Relaxed structures: Cu4MnSe4

Films of Cu4MnSe4 with (001) faces were cut to different thicknesses. Each has the bulk's composition, and bare surfaces. Indices refer to the conventional cell of the ordered crystal (I-42m). The in-plane lattice was held at the bulk's, and all atoms relaxed.

The (001) surface of Cu4MnSe4 (I-42m), 5.6 Å film, spin-polarized, relaxed in r2SCAN:
9
Lattice="5.5698 0 0 0 5.5698 0 0 0 18.3697" pbc="T T F"
Cu 2.785 2.785 6.671
Se 4.215 1.355 7.723
Se 1.355 4.215 7.723
Cu 2.785 0 9.185
Cu 0 2.785 9.185
Mn 2.785 2.785 9.185
Se 1.355 1.355 10.647
Se 4.215 4.215 10.647
Cu 2.785 2.785 11.699

The (001) surface of Cu4MnSe4 (I-42m), 5.6 Å film, spin-polarized, relaxed in PBEsol:
9
Lattice="5.4901 0 0 0 5.4901 0 0 0 18.3697" pbc="T T F"
Cu 2.745 2.745 6.687
Se 4.154 1.337 7.766
Se 1.337 4.154 7.766
Cu 2.745 0 9.185
Cu 0 2.745 9.185
Mn 2.745 2.745 9.185
Se 1.337 1.337 10.603
Se 4.154 4.154 10.603
Cu 2.745 2.745 11.683

The (001) surface of Cu4MnSe4 (I-42m), 11.1 Å film, spin-polarized, relaxed in r2SCAN:
18
Lattice="5.5698 0 0 0 5.5698 0 0 0 23.9214" pbc="T T F"
Cu 2.785 2.785 6.675
Se 4.226 1.344 7.689
Se 1.344 4.226 7.689
Cu 2.785 0 9.091
Cu 0 2.785 9.091
Mn 2.785 2.785 9.187
Se 1.359 1.359 10.56
Se 4.211 4.211 10.56
Cu 2.785 2.785 11.883
Cu 0 0 12.038
Se 4.144 1.426 13.362
Se 1.426 4.144 13.362
Mn 0 0 14.735
Cu 2.785 0 14.831
Cu 0 2.785 14.831
Se 1.441 1.441 16.233
Se 4.129 4.129 16.233
Cu 0 0 17.246

The (001) surface of Cu4MnSe4 (I-42m), 11.1 Å film, spin-polarized, relaxed in PBEsol:
18
Lattice="5.4901 0 0 0 5.4901 0 0 0 23.9214" pbc="T T F"
Cu 2.745 2.745 6.717
Se 4.162 1.328 7.76
Se 1.328 4.162 7.76
Cu 2.745 0 9.137
Cu 0 2.745 9.137
Mn 2.745 2.745 9.219
Se 1.347 1.347 10.57
Se 4.143 4.143 10.57
Cu 2.745 2.745 11.885
Cu 0 0 12.036
Se 4.092 1.398 13.352
Se 1.398 4.092 13.352
Mn 0 0 14.702
Cu 2.745 0 14.785
Cu 0 2.745 14.785
Se 1.417 1.417 16.161
Se 4.073 4.073 16.161
Cu 0 0 17.204

The (001) surface of Cu4MnSe4 (I-42m), 16.7 Å film, spin-polarized, relaxed in r2SCAN:
27
Lattice="5.5698 0 0 0 5.5698 0 0 0 29.473" pbc="T T F"
Cu 2.785 2.785 6.635
Se 4.224 1.346 7.653
Se 1.346 4.224 7.653
Cu 2.785 0 9.054
Cu 0 2.785 9.054
Mn 2.785 2.785 9.15
Se 1.356 1.356 10.523
Se 4.214 4.214 10.523
Cu 2.785 2.785 11.835
Cu 0 0 12.001
Se 4.146 1.424 13.318
Se 1.424 4.146 13.318
Mn 0 0 14.736
Cu 2.785 0 14.736
Cu 0 2.785 14.736
Se 1.424 1.424 16.155
Se 4.146 4.146 16.155
Cu 0 0 17.472
Cu 2.785 2.785 17.638
Se 4.214 1.356 18.95
Se 1.356 4.214 18.95
Mn 2.785 2.785 20.323
Cu 2.785 0 20.419
Cu 0 2.785 20.419
Se 1.346 1.346 21.82
Se 4.224 4.224 21.82
Cu 2.785 2.785 22.838

The (001) surface of Cu4MnSe4 (I-42m), 16.7 Å film, spin-polarized, relaxed in PBEsol:
27
Lattice="5.4901 0 0 0 5.4901 0 0 0 29.473" pbc="T T F"
Cu 2.745 2.745 6.715
Se 4.161 1.329 7.762
Se 1.329 4.161 7.762
Cu 2.745 0 9.138
Cu 0 2.745 9.138
Mn 2.745 2.745 9.221
Se 1.344 1.344 10.569
Se 4.146 4.146 10.569
Cu 2.745 2.745 11.873
Cu 0 0 12.043
Se 4.092 1.398 13.347
Se 1.398 4.092 13.347
Mn 0 0 14.736
Cu 2.745 0 14.736
Cu 0 2.745 14.736
Se 1.398 1.398 16.126
Se 4.092 4.092 16.126
Cu 0 0 17.43
Cu 2.745 2.745 17.6
Se 4.146 1.344 18.904
Se 1.344 4.146 18.904
Cu 2.745 0 20.335
Cu 0 2.745 20.335
Mn 2.745 2.745 20.252
Se 1.329 1.329 21.711
Se 4.161 4.161 21.711
Cu 2.745 2.745 22.758

The (001) surface of Cu4MnSe4 (I-42m), 22.2 Å film, spin-polarized, relaxed in r2SCAN:
36
Lattice="5.5698 0 0 0 5.5698 0 0 0 35.0246" pbc="T T F"
Cu 2.785 2.785 6.598
Se 4.225 1.344 7.614
Se 1.344 4.225 7.614
Cu 2.785 0 9.016
Cu 0 2.785 9.016
Mn 2.785 2.785 9.112
Se 1.356 1.356 10.485
Se 4.214 4.214 10.485
Cu 2.785 2.785 11.798
Cu 0 0 11.964
Se 4.146 1.424 13.279
Se 1.424 4.146 13.279
Mn 0 0 14.7
Cu 2.785 0 14.699
Cu 0 2.785 14.699
Se 1.428 1.428 16.117
Se 4.142 4.142 16.117
Cu 0 0 17.421
Cu 2.785 2.785 17.603
Se 4.213 1.357 18.907
Se 1.357 4.213 18.907
Cu 2.785 0 20.326
Cu 0 2.785 20.326
Mn 2.785 2.785 20.325
Se 1.361 1.361 21.745
Se 4.209 4.209 21.745
Cu 2.785 2.785 23.061
Cu 0 0 23.226
Se 4.141 1.429 24.54
Se 1.429 4.141 24.54
Mn 0 0 25.913
Cu 2.785 0 26.008
Cu 0 2.785 26.008
Se 1.44 1.44 27.411
Se 4.129 4.129 27.411
Cu 0 0 28.427

The (001) surface of Cu4MnSe4 (I-42m), 22.2 Å film, spin-polarized, relaxed in PBEsol:
36
Lattice="5.4901 0 0 0 5.4901 0 0 0 35.0246" pbc="T T F"
Cu 2.745 2.745 6.714
Se 4.16 1.33 7.762
Se 1.33 4.16 7.762
Cu 2.745 0 9.137
Cu 0 2.745 9.137
Mn 2.745 2.745 9.22
Se 1.344 1.344 10.568
Se 4.147 4.147 10.568
Cu 2.745 2.745 11.874
Cu 0 0 12.042
Se 4.093 1.397 13.346
Se 1.397 4.093 13.346
Mn 0 0 14.736
Cu 2.745 0 14.737
Cu 0 2.745 14.737
Se 1.401 1.401 16.126
Se 4.089 4.089 16.126
Cu 0 0 17.42
Cu 2.745 2.745 17.605
Se 4.146 1.344 18.899
Se 1.344 4.146 18.899
Cu 2.745 0 20.288
Cu 0 2.745 20.288
Mn 2.745 2.745 20.289
Se 1.348 1.348 21.679
Se 4.142 4.142 21.679
Cu 2.745 2.745 22.983
Cu 0 0 23.151
Se 4.089 1.402 24.456
Se 1.402 4.089 24.456
Mn 0 0 25.804
Cu 2.745 0 25.887
Cu 0 2.745 25.887
Se 1.415 1.415 27.263
Se 4.075 4.075 27.263
Cu 0 0 28.31
